Relaxed structures: In2Ga2AlAs5

Shear strain was applied to In2Ga2AlAs5 between [11-20] and [1-100]. The strain is the decrease of the right angle between them, in hundredths of a radian. Indices refer to the conventional cell of the ordered crystal (R3m). Only the atoms relaxed in the strained cells.

In2Ga2AlAs5 (R3m), relaxed in PBEsol:
{"group": "R3m", "cell": {"a": 4.123, "c": 50.664}, "sites": [["Al", "3a", 0, 0, 0.4016], ["As", "3a", 0, 0, 0.1471], ["As", "3a", 0, 0, 0.3533], ["As", "3a", 0, 0, 0.5518], ["As", "3a", 0, 0, 0.7499], ["As", "3a", 0, 0, 0.9485], ["Ga", "3a", 0, 0, 0.6], ["Ga", "3a", 0, 0, 0.7985], ["In", "3a", 0, 0, 0.0004], ["In", "3a", 0, 0, 0.199]]}

In2Ga2AlAs5 (R3m), +1.2% shear strain between [11-20] and [1-100], relaxed in PBEsol:
10
Lattice="2.083 3.5832 0 4.1232 0.0247 0 -2.0545 1.1779 -16.8881" pbc="T T T"
As 2.073 1.203 -14.278
Ga 0.012 2.381 -13.513
As 0.019 2.38 -11.07
In 2.076 3.583 -10.081
As 2.089 3.583 -7.451
Ga 2.068 1.203 -6.678
As 2.072 1.203 -4.215
Al 4.133 2.405 -3.457
As 4.141 2.405 -1.013
In 6.198 3.608 -0.018

In2Ga2AlAs5 (R3m), +2.4% shear strain between [11-20] and [1-100], relaxed in PBEsol:
10
Lattice="2.1044 3.5955 0 4.1232 0.0495 0 -2.0473 1.1655 -16.8881" pbc="T T T"
As 2.084 1.215 -14.278
Ga 0.024 2.381 -13.513
As 0.038 2.38 -11.07
In 2.091 3.595 -10.081
As 2.116 3.595 -7.451
Ga 2.075 1.215 -6.678
As 2.083 1.215 -4.215
Al 4.143 2.431 -3.457
As 4.158 2.43 -1.013
In 6.212 3.645 -0.018

In2Ga2AlAs5 (R3m), +3.6% shear strain between [11-20] and [1-100], relaxed in PBEsol:
10
Lattice="2.1259 3.6079 0 4.1232 0.0742 0 -2.0402 1.1532 -16.8881" pbc="T T T"
As 2.097 1.228 -14.278
Ga 0.037 2.382 -13.513
As 0.056 2.378 -11.07
In 2.105 3.606 -10.08
As 2.144 3.608 -7.451
Ga 2.083 1.228 -6.677
As 2.093 1.228 -4.215
Al 4.153 2.456 -3.457
As 4.175 2.454 -1.013
In 6.224 3.682 -0.018
